Relaxed structures: InGa3PAs3

In InGa3PAs3, every P atom was replaced by N or Sb. Each began in the structure of InGa3PAs3, and the atoms and the lattice relaxed within its symmetry.

InGa3NAs3 (Amm2), unstable to distortion according to a learned potential, relaxed in PBEsol:
{"group": "Amm2", "cell": {"a": 3.861, "b": 7.835, "c": 10.988}, "sites": [["As", "2b", 0.5, 0, 0.3554], ["As", "4d", 0, 0.2359, 0.1333], ["Ga", "2a", 0, 0, 0.9724], ["Ga", "4e", 0.5, 0.211, 0.7647], ["In", "2a", 0, 0, 0.5035], ["N", "2b", 0.5, 0, 0.8729]]}

InGa3NAs3 (Amm2), unstable to distortion according to a learned potential, relaxed in HSE06:
{"group": "Amm2", "cell": {"a": 3.892, "b": 7.826, "c": 11.044}, "sites": [["As", "2b", 0.5, 0, 0.3569], ["As", "4d", 0, 0.2399, 0.1327], ["Ga", "2a", 0, 0, 0.9769], ["Ga", "4e", 0.5, 0.2133, 0.7642], ["In", "2a", 0, 0, 0.5005], ["N", "2b", 0.5, 0, 0.8719]]}

InGa3SbAs3 (Amm2), relaxed in HSE06:
{"group": "Amm2", "cell": {"a": 4.169, "b": 8.354, "c": 11.829}, "sites": [["As", "2b", 0.5, 0, 0.3652], ["As", "4d", 0, 0.2412, 0.1294], ["Ga", "2a", 0, 0, 0.0094], ["Ga", "4e", 0.5, 0.2409, 0.246], ["In", "2a", 0, 0, 0.4995], ["Sb", "2b", 0.5, 0, 0.8751]]}
